Relaxed structures: AlBN2

In AlBN2, every Al atom was replaced by Sc, In or Sb. Each began in the structure of AlBN2, and the atoms and the lattice relaxed within its symmetry.

AlBN2 (P-6m2), unstable to distortion according to a learned potential, relaxed in rVV10 (Quantum ESPRESSO):
{"group": "P-6m2", "cell": {"a": 2.888, "c": 6.982}, "sites": [["Al", "1a", 0, 0, 0], ["B", "1b", 0, 0, 0.5], ["N", "1d", "1/3", "2/3", 0.5], ["N", "1e", "2/3", "1/3", 0]]}

ScBN2 (P-6m2), unstable to distortion according to a learned potential, relaxed in rVV10 (Quantum ESPRESSO):
{"group": "P-6m2", "cell": {"a": 3.19, "c": 6.69}, "sites": [["B", "1b", 0, 0, 0.5], ["N", "1d", "1/3", "2/3", 0.5], ["N", "1e", "2/3", "1/3", 0], ["Sc", "1a", 0, 0, 0]]}

InBN2 (P-6m2), unstable to distortion according to a learned potential, relaxed in rVV10 (Quantum ESPRESSO):
{"group": "P-6m2", "cell": {"a": 3.263, "c": 6.729}, "sites": [["B", "1b", 0, 0, 0.5], ["In", "1a", 0, 0, 0], ["N", "1d", "1/3", "2/3", 0.5], ["N", "1e", "2/3", "1/3", 0]]}

ScBN2 (P-6m2), held on the lattice of AlBN2, relaxed in rVV10 (Quantum ESPRESSO):
{"group": "P-6m2", "cell": {"a": 2.888, "c": 6.982}, "sites": [["B", "1b", 0, 0, 0.5], ["N", "1d", "1/3", "2/3", 0.5], ["N", "1e", "2/3", "1/3", 0], ["Sc", "1a", 0, 0, 0]]}
